Relaxed structures: YScInN3

One point defect at a time was put into YScInN3: Sc-on-Y antisite; In-on-Y antisite; N interstitial. The perfect cell has 24 atoms. Its lattice was held, and the atoms relaxed.

A neutral Sc-on-Y antisite in YScInN3 (P3m1), 24-atom cell, relaxed in PBEsol (VASP):
{"group": "P3m1", "cell": {"a": 6.644, "c": 7.95}, "sites": [["In", "1c", "2/3", "1/3", 0.6732], ["In", "3d", 0.1652, 0.3304, 0.6686], ["N", "1a", 0, 0, 0.8434], ["N", "1b", "1/3", "2/3", 0.5056], ["N", "1c", "2/3", "1/3", 0.1563], ["N", "3d", 0.0008, 0.5004, 0.844], ["N", "3d", 0.1616, 0.3232, 0.1599], ["N", "3d", 0.325, 0.1625, 0.5009], ["Sc", "1a", 0, 0, 0.325], ["Sc", "1b", "1/3", "2/3", 0.9888], ["Sc", "3d", 0.3307, 0.1654, 0.9957], ["Y", "3d", 0.5002, 0.0004, 0.3334]]}

A neutral In-on-Y antisite in YScInN3 (P3m1), 24-atom cell, relaxed in PBEsol (VASP):
{"group": "P3m1", "cell": {"a": 6.644, "c": 7.95}, "sites": [["In", "1a", 0, 0, 0.3212], ["In", "1c", "2/3", "1/3", 0.6766], ["In", "3d", 0.1656, 0.3313, 0.6705], ["N", "1a", 0, 0, 0.8479], ["N", "1b", "1/3", "2/3", 0.5039], ["N", "1c", "2/3", "1/3", 0.1587], ["N", "3d", 0.1684, 0.3368, 0.1523], ["N", "3d", 0.3271, 0.1636, 0.5063], ["N", "3d", 0.5005, 0.0011, 0.8423], ["Sc", "1b", "1/3", "2/3", 0.9927], ["Sc", "3d", 0.331, 0.1655, 0.9942], ["Y", "3d", 0.5001, 0.0002, 0.334]]}

A neutral N interstitial in YScInN3 (P3m1), 24-atom cell, relaxed in PBEsol (VASP):
25
Lattice="6.6442 0 0 -3.3221 5.754 0 0 0 7.9498" pbc="T T T"
N 2.17 0.664 0.838
N 5.045 0.911 1.229
N 0.071 3.805 1.229
N 3.387 3.797 1.24
N 1.27 1.183 1.571
Y 3.313 1.894 2.631
Y -1.646 4.813 2.631
Y 1.694 4.775 2.653
Y -0.136 1.995 2.812
N 4.892 2.928 4.026
N 0.021 5.741 3.977
N 6.639 0.005 4.07
N 1.653 2.877 4.07
In 5.033 0.93 5.34
In 0.049 3.805 5.34
In 1.731 0.917 5.364
In 3.375 3.804 5.351
N 3.474 1.856 6.64
N -1.532 4.693 6.64
N 0.118 1.848 6.75
N 1.845 4.688 6.696
Sc 0.278 5.592 7.799
Sc -1.581 2.829 7.889
Sc 1.72 2.826 7.915
Sc -3.249 5.727 7.915
